Relaxed structures: Hg2Cd2O3S

In Hg2Cd2O3S, every S atom was replaced by Se or Te. Each began in the structure of Hg2Cd2O3S, and the atoms and the lattice relaxed within its symmetry.

Hg2Cd2O3Se (P4/mmm), held on the lattice of Hg2Cd2O3S, relaxed in PBEsol (VASP):
{"group": "P4/mmm", "cell": {"a": 3.556, "c": 9.779}, "sites": [["Cd", "2g", 0, 0, 0.2217], ["Hg", "1c", 0.5, 0.5, 0], ["Hg", "1d", 0.5, 0.5, 0.5], ["O", "1a", 0, 0, 0], ["O", "2h", 0.5, 0.5, 0.2309], ["Se", "1b", 0, 0, 0.5]]}
